Relaxed structures: Pb3CdTe4

Films of Pb3CdTe4 with (100) faces were cut to different thicknesses. Each has the bulk's composition, and bare surfaces. Indices refer to the conventional cell of the ordered crystal (C2/m). On the cubic axes of the simpler crystal in which Cd and Pb aren't told apart, (100) is of the type {111}. The in-plane lattice was held at the bulk's, and all atoms relaxed.

The (100) surface of Pb3CdTe4 (C2/m), 7.3 Å film, relaxed in PBEsol (Quantum ESPRESSO):
8
Lattice="4.4847 0 0 0 7.7455 0 0 0 20.1262" pbc="T T F"
Pb 2.242 1.543 6.892
Te 0 7.694 8.194
Te 2.242 4.141 8.273
Pb 0 2.62 10.063
Cd 2.242 6.493 10.063
Te 2.242 1.099 11.853
Te 0 5.292 11.932
Pb 2.242 3.697 13.234

The (100) surface of Pb3CdTe4 (C2/m), 14.6 Å film, relaxed in PBEsol (Quantum ESPRESSO):
16
Lattice="4.4847 0 0 0 7.7455 0 0 0 27.4103" pbc="T T F"
Pb 2.242 1.811 6.737
Te 0 0.36 8.088
Te 2.242 4.549 8.164
Pb 0 3.01 9.747
Cd 2.242 6.304 10.484
Te 2.242 1.272 11.544
Te 0 5.298 12.028
Pb 0 0.27 13.515
Pb 2.242 3.718 13.895
Te 2.242 6.436 15.382
Te 0 2.717 15.866
Cd 0 5.43 16.927
Pb 2.242 0.978 17.663
Te 0 7.185 19.247
Te 2.242 3.628 19.322
Pb 0 2.178 20.673

The (100) surface of Pb3CdTe4 (C2/m), 21.9 Å film, relaxed in PBEsol (Quantum ESPRESSO):
24
Lattice="4.4847 0 0 0 7.7455 0 0 0 34.6944" pbc="T T F"
Pb 2.242 1.46 6.864
Te 2.242 4.148 8.192
Te 0 7.704 8.24
Pb 0 2.735 9.873
Cd 2.242 6.443 10.262
Te 2.242 1.229 11.795
Te 0 5.294 11.782
Pb 0 0.092 13.702
Pb 2.242 3.924 13.679
Te 0 2.738 15.556
Te 2.242 6.395 15.663
Pb 2.242 1.368 17.347
Cd 0 5.241 17.347
Te 2.242 4.086 19.031
Te 0 7.744 19.138
Pb 0 2.644 20.993
Pb 2.242 6.558 21.015
Te 2.242 1.507 22.9
Te 0 5.187 22.913
Cd 2.242 4.038 24.432
Pb 0 0.001 24.821
Te 0 2.777 26.455
Te 2.242 6.334 26.502
Pb 2.242 1.276 27.83
